Relaxed structures: SrMgAu2Ga2

Films of SrMgAu2Ga2 with (10-10) faces were cut to different thicknesses. Each has the bulk's composition, and bare surfaces. The in-plane lattice was held at the bulk's, and all atoms relaxed.

SrMgAu2Ga2 (P-3m1), relaxed in r2SCAN:
{"group": "P-3m1", "cell": {"a": 4.451, "c": 7.495}, "sites": [["Au", "2d", "1/3", "2/3", 0.3123], ["Ga", "2d", "1/3", "2/3", 0.6997], ["Mg", "1b", 0, 0, 0.5], ["Sr", "1a", 0, 0, 0]]}

SrMgAu2Ga2 (P-3m1), relaxed in PBEsol:
{"group": "P-3m1", "cell": {"a": 4.443, "c": 7.363}, "sites": [["Au", "2d", "1/3", "2/3", 0.3121], ["Ga", "2d", "1/3", "2/3", 0.7027], ["Mg", "1b", 0, 0, 0.5], ["Sr", "1a", 0, 0, 0]]}

The (10-10) surface of SrMgAu2Ga2 (P-3m1), 3.9 Å film, relaxed in r2SCAN:
6
Lattice="4.4513 0 0 0 7.4943 0 0 0 15.5697" pbc="T T F"
Ga 0 5.081 6.281
Au 0 2.316 6.82
Sr 2.226 0 7.785
Mg 2.226 3.747 7.785
Au 0 5.178 8.75
Ga 0 2.413 9.288

The (10-10) surface of SrMgAu2Ga2 (P-3m1), 3.9 Å film, relaxed in PBEsol:
6
Lattice="4.4435 0 0 0 7.3633 0 0 0 15.5697" pbc="T T F"
Ga 0 4.984 6.275
Au 0 2.254 6.811
Sr 2.222 0 7.785
Mg 2.222 3.682 7.785
Au 0 5.11 8.759
Ga 0 2.379 9.295

The (10-10) surface of SrMgAu2Ga2 (P-3m1), 7.7 Å film, relaxed in r2SCAN:
12
Lattice="4.4513 0 0 0 7.4943 0 0 0 19.4242" pbc="T T F"
Ga 0 4.905 6.54
Sr 2.226 0.256 6.895
Au 0 2.6 7.496
Mg 2.226 3.947 8.554
Au 0 5.741 8.965
Ga 0 0.86 9.32
Ga 2.226 6.634 10.104
Au 2.226 1.754 10.459
Mg 0 3.548 10.87
Au 2.226 4.894 11.928
Sr 0 7.238 12.529
Ga 2.226 2.589 12.884

The (10-10) surface of SrMgAu2Ga2 (P-3m1), 7.7 Å film, relaxed in PBEsol:
12
Lattice="4.4435 0 0 0 7.3633 0 0 0 19.4242" pbc="T T F"
Ga 0 4.88 6.509
Sr 2.222 0.29 6.922
Au 0 2.591 7.498
Mg 2.222 3.878 8.553
Au 0 5.643 8.967
Ga 0 0.865 9.319
Ga 2.222 6.498 10.105
Au 2.222 1.72 10.458
Mg 0 3.486 10.871
Au 2.222 4.772 11.927
Sr 0 7.073 12.503
Ga 2.222 2.483 12.915

The (10-10) surface of SrMgAu2Ga2 (P-3m1), 11.6 Å film, relaxed in r2SCAN:
18
Lattice="4.4513 0 0 0 7.4943 0 0 0 23.2787" pbc="T T F"
Ga 0 4.963 6.399
Au 0 2.465 6.628
Sr 2.226 7.434 7.629
Mg 2.226 3.69 7.843
Ga 0 2.115 9.097
Au 0 5.165 9.056
Ga 2.226 5.283 10.339
Au 2.226 2.328 10.379
Sr 0 0 11.639
Mg 0 3.747 11.639
Ga 2.226 2.211 12.939
Au 2.226 5.166 12.9
Au 0 2.329 14.222
Ga 0 5.379 14.182
Mg 2.226 3.804 15.436
Sr 2.226 0.06 15.65
Au 0 5.029 16.651
Ga 0 2.531 16.88

The (10-10) surface of SrMgAu2Ga2 (P-3m1), 11.6 Å film, relaxed in PBEsol:
18
Lattice="4.4435 0 0 0 7.3633 0 0 0 23.2787" pbc="T T F"
Ga 0 4.885 6.401
Au 0 2.385 6.632
Sr 2.222 7.309 7.658
Mg 2.222 3.615 7.83
Ga 0 2.078 9.109
Au 0 5.073 9.06
Ga 2.222 5.199 10.334
Au 2.222 2.278 10.385
Sr 0 0 11.639
Mg 0 3.682 11.639
Ga 2.222 2.164 12.945
Au 2.222 5.086 12.893
Au 0 2.291 14.219
Ga 0 5.285 14.17
Mg 2.222 3.748 15.449
Sr 2.222 0.054 15.621
Au 0 4.978 16.646
Ga 0 2.479 16.877

The (10-10) surface of SrMgAu2Ga2 (P-3m1), 15.4 Å film, relaxed in r2SCAN:
24
Lattice="4.4513 0 0 0 7.4943 0 0 0 27.1332" pbc="T T F"
Ga 0 5.052 6.385
Au 0 2.545 6.66
Sr 2.226 7.487 7.673
Mg 2.226 3.758 7.822
Au 0 5.257 9.04
Ga 0 2.154 9.125
Ga 2.226 5.256 10.326
Au 2.226 2.369 10.39
Sr 0 0.009 11.645
Mg 0 3.766 11.647
Ga 2.226 2.253 12.945
Au 2.226 5.176 12.912
Au 0 2.318 14.221
Ga 0 5.241 14.188
Mg 2.226 3.728 15.487
Sr 2.226 7.485 15.488
Au 0 5.125 16.743
Ga 0 2.238 16.807
Ga 2.226 5.341 18.008
Au 2.226 2.237 18.093
Mg 0 3.736 19.311
Sr 0 0.007 19.46
Au 2.226 4.95 20.473
Ga 2.226 2.442 20.748

The (10-10) surface of SrMgAu2Ga2 (P-3m1), 15.4 Å film, relaxed in PBEsol:
24
Lattice="4.4435 0 0 0 7.3633 0 0 0 27.1332" pbc="T T F"
Ga 0 4.921 6.382
Au 0 2.412 6.654
Sr 2.222 7.336 7.691
Mg 2.222 3.656 7.807
Au 0 5.125 9.043
Ga 0 2.111 9.133
Ga 2.222 5.168 10.328
Au 2.222 2.301 10.398
Sr 0 0 11.638
Mg 0 3.695 11.651
Ga 2.222 2.197 12.948
Au 2.222 5.095 12.915
Au 0 2.268 14.219
Ga 0 5.167 14.185
Sr 2.222 0 15.495
Mg 2.222 3.668 15.482
Au 0 5.062 16.735
Ga 0 2.196 16.805
Ga 2.222 5.252 18
Au 2.222 2.238 18.09
Mg 0 3.708 19.326
Sr 0 0.028 19.443
Au 2.222 4.951 20.48
Ga 2.222 2.442 20.751
